Relaxed structures: FeNiZn2

In FeNiZn2, one Fe atom in 8 was replaced by Mn or Os. All runs used one cell of 32 atoms, in which the atoms and the lattice relaxed.

FeNiZn2 (P4mm), spin-polarized, relaxed in r2SCAN:
{"group": "P4mm", "cell": {"a": 2.632, "c": 7.141}, "sites": [["Fe", "1a", 0, 0, 0], ["Ni", "1b", 0.5, 0.5, 0.2297], ["Zn", "1a", 0, 0, 0.4644], ["Zn", "1b", 0.5, 0.5, 0.7429]]}

Mn substituting for Fe in FeNiZn2 (P4mm), 1 in 8, spin-polarized, relaxed in r2SCAN:
{"group": "I4mm", "cell": {"a": 7.484, "c": 14.242}, "sites": [["Fe", "2a", 0, 0, 0.5028], ["Fe", "4b", 0, 0.5, 0.4997], ["Fe", "8c", 0.2437, 0.2437, 0.5001], ["Mn", "2a", 0, 0, 0.9947], ["Ni", "8d", 0, 0.2485, 0.3846], ["Ni", "8d", 0, 0.2543, 0.8849], ["Zn", "2a", 0, 0, 0.2666], ["Zn", "2a", 0, 0, 0.7708], ["Zn", "4b", 0, 0.5, 0.2672], ["Zn", "8c", 0.2495, 0.2495, 0.2678], ["Zn", "8d", 0, 0.2503, 0.1276], ["Zn", "8d", 0, 0.2503, 0.6308]]}

Mn substituting for Fe in FeNiZn2 (P4mm), 1 in 8, spin-polarized, relaxed in PBEsol:
{"group": "I4mm", "cell": {"a": 7.327, "c": 14.311}, "sites": [["Fe", "2a", 0, 0, 0.5], ["Fe", "4b", 0, 0.5, 0.0008], ["Fe", "8c", 0.2481, 0.2481, 0.5004], ["Mn", "2a", 0, 0, 0.9996], ["Ni", "8d", 0, 0.2501, 0.387], ["Ni", "8d", 0, 0.2514, 0.8875], ["Zn", "2a", 0, 0, 0.2675], ["Zn", "2a", 0, 0, 0.7692], ["Zn", "4b", 0, 0.5, 0.2675], ["Zn", "8c", 0.2497, 0.2497, 0.7682], ["Zn", "8d", 0, 0.2496, 0.6262], ["Zn", "8d", 0, 0.2504, 0.1256]]}

Os substituting for Fe in FeNiZn2 (P4mm), 1 in 8, spin-polarized, relaxed in r2SCAN:
{"group": "I4mm", "cell": {"a": 7.432, "c": 14.409}, "sites": [["Fe", "2a", 0, 0, 0.4996], ["Fe", "4b", 0, 0.5, 0.4997], ["Fe", "8c", 0.2487, 0.2487, 0.4997], ["Ni", "8d", 0, 0.2504, 0.385], ["Ni", "8d", 0, 0.2508, 0.8847], ["Os", "2a", 0, 0, 0.0018], ["Zn", "2a", 0, 0, 0.2692], ["Zn", "2a", 0, 0, 0.7675], ["Zn", "4b", 0, 0.5, 0.2668], ["Zn", "8c", 0.2498, 0.2498, 0.7679], ["Zn", "8d", 0, 0.249, 0.6284], ["Zn", "8d", 0, 0.2519, 0.1295]]}

Os substituting for Fe in FeNiZn2 (P4mm), 1 in 8, spin-polarized, relaxed in PBEsol:
{"group": "I4mm", "cell": {"a": 7.326, "c": 14.439}, "sites": [["Fe", "2a", 0, 0, 0.5], ["Fe", "4b", 0, 0.5, 0.0002], ["Fe", "8c", 0.2493, 0.2493, 0.5001], ["Ni", "8d", 0, 0.2503, 0.3876], ["Ni", "8d", 0, 0.2523, 0.8858], ["Os", "2a", 0, 0, 0.0002], ["Zn", "2a", 0, 0, 0.27], ["Zn", "2a", 0, 0, 0.7674], ["Zn", "4b", 0, 0.5, 0.2669], ["Zn", "8c", 0.2498, 0.2498, 0.2683], ["Zn", "8d", 0, 0.249, 0.6253], ["Zn", "8d", 0, 0.2525, 0.1279]]}
